Relaxed structures: PuH3

The amount of C in PuH3 was varied, by putting it in place of one H atom (9-fold site) in cells of 24 and 8 atoms. In each cell the atoms and the lattice relaxed.

PuH3 (P63/mmc), spin-polarized, not the ground state, relaxed in PBEsol (our DFT code):
{"group": "P6_3/mmc", "cell": {"a": 3.674, "c": 6.542}, "sites": [["H", "2b", 0, 0, 0.25], ["H", "4f", "1/3", "2/3", 0.5959], ["Pu", "2c", "1/3", "2/3", 0.25]]}

PuH3 (P63/mmc), spin-polarized, not the ground state, relaxed in LDA (our DFT code):
{"group": "P6_3/mmc", "cell": {"a": 3.641, "c": 6.468}, "sites": [["H", "2b", 0, 0, 0.25], ["H", "4f", "1/3", "2/3", 0.5963], ["Pu", "2c", "1/3", "2/3", 0.25]]}

PuH3 (P63/mmc), spin-polarized, not the ground state, relaxed in r2SCAN (VASP):
{"group": "P6_3/mmc", "cell": {"a": 3.75, "c": 6.723}, "sites": [["H", "2b", 0, 0, 0.25], ["H", "4f", "1/3", "2/3", 0.5929], ["Pu", "2c", "1/3", "2/3", 0.25]]}

PuH3 (P63/mmc), spin-polarized, not the ground state, relaxed in HSE06 (our DFT code):
{"group": "P6_3/mmc", "cell": {"a": 3.771, "c": 6.767}, "sites": [["H", "2b", 0, 0, 0.25], ["H", "4f", "1/3", "2/3", 0.5941], ["Pu", "2c", "1/3", "2/3", 0.25]]}

C substituting for H (9-fold site) in PuH3 (P63/mmc), 5.56% C, spin-polarized, not the ground state, relaxed in PBEsol (our DFT code):
{"group": "P-62m", "cell": {"a": 6.387, "c": 6.465}, "sites": [["C", "1b", 0, 0, 0.5], ["H", "1a", 0, 0, 0], ["H", "2c", "1/3", "2/3", 0], ["H", "2d", "1/3", "2/3", 0.5], ["H", "6i", 0, 0.3442, 0.3476], ["H", "6i", 0, 0.6645, 0.1526], ["Pu", "3f", 0, 0.3319, 0], ["Pu", "3g", 0, 0.6675, 0.5]]}

C substituting for H (9-fold site) in PuH3 (P63/mmc), 5.56% C, spin-polarized, not the ground state, relaxed in LDA (our DFT code):
{"group": "P-62m", "cell": {"a": 6.331, "c": 6.394}, "sites": [["C", "1b", 0, 0, 0.5], ["H", "1a", 0, 0, 0], ["H", "2c", "1/3", "2/3", 0], ["H", "2d", "1/3", "2/3", 0.5], ["H", "6i", 0, 0.3435, 0.3483], ["H", "6i", 0, 0.664, 0.1521], ["Pu", "3f", 0, 0.332, 0], ["Pu", "3g", 0, 0.6671, 0.5]]}

C substituting for H (9-fold site) in PuH3 (P63/mmc), 5.56% C, spin-polarized, not the ground state, relaxed in r2SCAN (VASP):
{"group": "P-62m", "cell": {"a": 6.509, "c": 6.651}, "sites": [["C", "1b", 0, 0, 0.5], ["H", "1a", 0, 0, 0], ["H", "2c", "1/3", "2/3", 0], ["H", "2d", "1/3", "2/3", 0.5], ["H", "6i", 0, 0.3514, 0.3444], ["H", "6i", 0, 0.6681, 0.1579], ["Pu", "3f", 0, 0.3322, 0], ["Pu", "3g", 0, 0.6688, 0.5]]}

C substituting for H (9-fold site) in PuH3 (P63/mmc), 5.56% C, spin-polarized, not the ground state, relaxed in HSE06 (our DFT code):
{"group": "P-62m", "cell": {"a": 6.523, "c": 6.681}, "sites": [["C", "1b", 0, 0, 0.5], ["H", "1a", 0, 0, 0], ["H", "2c", "1/3", "2/3", 0], ["H", "2d", "1/3", "2/3", 0.5], ["H", "6i", 0, 0.3521, 0.3475], ["H", "6i", 0, 0.6688, 0.1586], ["Pu", "3f", 0, 0.3316, 0], ["Pu", "3g", 0, 0.6705, 0.5]]}

C substituting for H (9-fold site) in PuH3 (P63/mmc), 16.7% C, spin-polarized, not the ground state, relaxed in PBEsol (our DFT code):
8
Lattice="3.5454 0 0 -1.7727 3.0704 0 0 0 6.0384" pbc="T T T"
C 3.53 0.011 0.386
H 1.757 1.034 1.047
Pu -0.015 2.057 1.843
H 1.757 1.034 2.779
H 3.53 0.011 3.405
H -0.015 2.057 4.03
Pu 1.757 1.034 4.967
H -0.015 2.057 5.763

C substituting for H (9-fold site) in PuH3 (P63/mmc), 16.7% C, spin-polarized, not the ground state, relaxed in LDA (our DFT code):
8
Lattice="3.5214 0 0 -1.7607 3.0496 0 0 0 5.9855" pbc="T T T"
C 3.506 0.01 0.382
H 1.745 1.027 1.046
Pu -0.015 2.044 1.825
H 1.745 1.027 2.753
H 3.506 0.01 3.375
H -0.015 2.044 3.997
Pu 1.745 1.027 4.925
H -0.015 2.044 5.704

C substituting for H (9-fold site) in PuH3 (P63/mmc), 16.7% C, spin-polarized, not the ground state, relaxed in r2SCAN (VASP):
8
Lattice="3.6211 0 0 -1.8105 3.1359 0 0 0 6.1243" pbc="T T T"
C 3.605 0.011 0.391
H 1.795 1.056 1.059
Pu -0.016 2.101 1.869
H 1.795 1.056 2.817
H 3.605 0.011 3.453
H -0.016 2.101 4.09
Pu 1.795 1.056 5.038
H -0.016 2.101 5.848

C substituting for H (9-fold site) in PuH3 (P63/mmc), 16.7% C, spin-polarized, not the ground state, relaxed in HSE06 (our DFT code):
8
Lattice="3.6219 0 0 -1.8109 3.1366 0 0 0 6.2211" pbc="T T T"
C 3.606 0.011 0.397
H 1.795 1.056 1.033
Pu -0.016 2.102 1.925
H 1.795 1.056 2.843
H 3.606 0.011 3.508
H -0.016 2.102 4.173
Pu 1.795 1.056 5.091
H -0.016 2.102 5.983
